Relaxed structures: PbH4

In PbH4 at 2 GPa, every Pb atom was replaced by Si, Ti, Ge or Hf. Each began in the structure of PbH4, and the atoms and the lattice relaxed at 2 GPa within its symmetry.

PbH4 (C2/c), at 2 GPa, relaxed in r2SCAN+D3(BJ) (VASP):
{"group": "C2/c", "cell": {"a": 8.456, "b": 4.132, "c": 8.069, "beta": 118.61}, "sites": [["H", "8f", 0.1318, 0.048, 0.1875], ["H", "8f", 0.1392, 0.458, 0.9416], ["Pb", "4e", 0, 0.2943, 0.25]]}

SiH4 (C2/c), at 2 GPa, relaxed in r2SCAN+D3(BJ) (VASP):
{"group": "C2/c", "cell": {"a": 7.652, "b": 3.939, "c": 7.456, "beta": 118.99}, "sites": [["H", "8f", 0.0348, 0.2862, 0.925], ["H", "8f", 0.1767, 0.1489, 0.3086], ["Si", "4e", 0, 0.0676, 0.75]]}

SiH4 (C2/c), at 2 GPa, relaxed in rev-vdW-DF2 (VASP):
{"group": "C2/c", "cell": {"a": 7.698, "b": 3.981, "c": 7.455, "beta": 118.9}, "sites": [["H", "8f", 0.0321, 0.2891, 0.9256], ["H", "8f", 0.1777, 0.145, 0.3117], ["Si", "4e", 0, 0.0708, 0.75]]}

SiH4 (C2/c), at 2 GPa, relaxed in r2SCAN+rVV10 (VASP):
{"group": "C2/c", "cell": {"a": 7.656, "b": 3.941, "c": 7.461, "beta": 119.03}, "sites": [["H", "8f", 0.0352, 0.286, 0.9253], ["H", "8f", 0.1769, 0.1495, 0.3084], ["Si", "4e", 0, 0.0672, 0.75]]}

SiH4 (C2/c), at 2 GPa, relaxed in LDA (SIESTA):
{"group": "C2/c", "cell": {"a": 7.244, "b": 3.963, "c": 6.732, "beta": 114.8}, "sites": [["H", "8f", 0.0172, 0.3047, 0.9385], ["H", "8f", 0.1881, 0.1384, 0.3222], ["Si", "4e", 0, 0.0789, 0.75]]}

TiH4 (C2/c), at 2 GPa, relaxed in r2SCAN+D3(BJ) (VASP):
{"group": "C2/c", "cell": {"a": 5.7, "b": 4.813, "c": 5.157, "beta": 118.04}, "sites": [["H", "8f", 0.0639, 0.2115, 0.9544], ["H", "8f", 0.2192, 0.416, 0.3419], ["Ti", "4e", 0, 0.0983, 0.25]]}

TiH4 (C2/c), at 2 GPa, relaxed in rev-vdW-DF2 (VASP):
{"group": "C2/c", "cell": {"a": 5.626, "b": 4.822, "c": 5.196, "beta": 117.49}, "sites": [["H", "8f", 0.0642, 0.2181, 0.4573], ["H", "8f", 0.2174, 0.4188, 0.8423], ["Ti", "4e", 0, 0.094, 0.75]]}

TiH4 (C2/c), at 2 GPa, relaxed in r2SCAN+rVV10 (VASP):
{"group": "C2/c", "cell": {"a": 5.761, "b": 4.848, "c": 5.161, "beta": 118.08}, "sites": [["H", "8f", 0.0634, 0.2088, 0.9523], ["H", "8f", 0.22, 0.4152, 0.3417], ["Ti", "4e", 0, 0.1, 0.25]]}

GeH4 (C2/c), at 2 GPa, relaxed in r2SCAN+D3(BJ) (VASP):
{"group": "C2/c", "cell": {"a": 7.844, "b": 3.992, "c": 7.633, "beta": 119.91}, "sites": [["Ge", "4e", 0, 0.0738, 0.25], ["H", "8f", 0.0337, 0.2956, 0.4261], ["H", "8f", 0.1792, 0.1459, 0.8129]]}

GeH4 (C2/c), at 2 GPa, relaxed in rev-vdW-DF2 (VASP):
{"group": "C2/c", "cell": {"a": 7.903, "b": 4.052, "c": 7.633, "beta": 119.58}, "sites": [["Ge", "4e", 0, 0.0798, 0.25], ["H", "8f", 0.0289, 0.3004, 0.4257], ["H", "8f", 0.1797, 0.1383, 0.8171]]}

GeH4 (C2/c), at 2 GPa, relaxed in r2SCAN+rVV10 (VASP):
{"group": "C2/c", "cell": {"a": 7.818, "b": 3.991, "c": 7.6, "beta": 119.64}, "sites": [["Ge", "4e", 0, 0.0756, 0.25], ["H", "8f", 0.0337, 0.2977, 0.4269], ["H", "8f", 0.1795, 0.1448, 0.8126]]}

GeH4 (C2/c), at 2 GPa, relaxed in LDA (SIESTA):
{"group": "C2/c", "cell": {"a": 7.678, "b": 4.02, "c": 6.994, "beta": 120.43}, "sites": [["Ge", "4e", 0, 0.1043, 0.25], ["H", "8f", 0.0058, 0.3314, 0.0741], ["H", "8f", 0.1915, 0.1156, 0.862]]}

HfH4 (C2/c), at 2 GPa, relaxed in r2SCAN+D3(BJ) (VASP):
{"group": "C2/c", "cell": {"a": 5.494, "b": 3.452, "c": 7.099, "beta": 111.32}, "sites": [["H", "8f", 0.1123, 0.2309, 0.0566], ["H", "8f", 0.1976, 0.2788, 0.344], ["Hf", "4e", 0, 0.1804, 0.75]]}

HfH4 (C2/c), at 2 GPa, relaxed in rev-vdW-DF2 (VASP):
{"group": "C2/c", "cell": {"a": 5.53, "b": 3.452, "c": 7.139, "beta": 110.95}, "sites": [["H", "8f", 0.1116, 0.2337, 0.0569], ["H", "8f", 0.198, 0.275, 0.346], ["Hf", "4e", 0, 0.1903, 0.75]]}

HfH4 (C2/c), at 2 GPa, relaxed in r2SCAN+rVV10 (VASP):
{"group": "C2/c", "cell": {"a": 5.51, "b": 3.466, "c": 7.127, "beta": 111.45}, "sites": [["H", "8f", 0.1122, 0.2311, 0.0561], ["H", "8f", 0.1978, 0.2792, 0.3436], ["Hf", "4e", 0, 0.1793, 0.75]]}
